Relaxed structures: Cd3S2Se

In Cd3S2Se, every Cd atom was replaced by Zn, Ge or Sn. Each began in the structure of Cd3S2Se, and the atoms and the lattice relaxed within its symmetry.

Cd3S2Se (P-3m1), relaxed in LDA (GPAW):
{"group": "P-3m1", "cell": {"a": 3.822, "c": 9.393}, "sites": [["Cd", "1b", 0, 0, 0.5], ["Cd", "2d", "1/3", "2/3", 0.824], ["S", "2d", "1/3", "2/3", 0.3379], ["Se", "1a", 0, 0, 0]]}

Zn3S2Se (P-3m1), unstable to distortion according to a learned potential, relaxed in r2SCAN (our DFT code):
{"group": "P-3m1", "cell": {"a": 3.637, "c": 8.934}, "sites": [["S", "2d", "1/3", "2/3", 0.3377], ["Se", "1a", 0, 0, 0], ["Zn", "1b", 0, 0, 0.5], ["Zn", "2d", "1/3", "2/3", 0.8233]]}

Zn3S2Se (P-3m1), unstable to distortion according to a learned potential, relaxed in PBEsol (our DFT code):
{"group": "P-3m1", "cell": {"a": 3.597, "c": 8.894}, "sites": [["S", "2d", "1/3", "2/3", 0.3379], ["Se", "1a", 0, 0, 0], ["Zn", "1b", 0, 0, 0.5], ["Zn", "2d", "1/3", "2/3", 0.8212]]}

Sn3S2Se (P-3m1), unstable to distortion according to a learned potential, relaxed in LDA (GPAW):
{"group": "P-3m1", "cell": {"a": 4.072, "c": 9.951}, "sites": [["S", "2d", "1/3", "2/3", 0.3381], ["Se", "1a", 0, 0, 0], ["Sn", "1b", 0, 0, 0.5], ["Sn", "2d", "1/3", "2/3", 0.8239]]}

Sn3S2Se (P-3m1), held on the lattice of Cd3S2Se, relaxed in r2SCAN (our DFT code):
{"group": "P-3m1", "cell": {"a": 3.912, "c": 9.581}, "sites": [["S", "2d", "1/3", "2/3", 0.3389], ["Se", "1a", 0, 0, 0], ["Sn", "1b", 0, 0, 0.5], ["Sn", "2d", "1/3", "2/3", 0.8231]]}

Sn3S2Se (P-3m1), held on the lattice of Cd3S2Se, relaxed in PBEsol (our DFT code):
{"group": "P-3m1", "cell": {"a": 3.867, "c": 9.5}, "sites": [["S", "2d", "1/3", "2/3", 0.3394], ["Se", "1a", 0, 0, 0], ["Sn", "1b", 0, 0, 0.5], ["Sn", "2d", "1/3", "2/3", 0.8225]]}
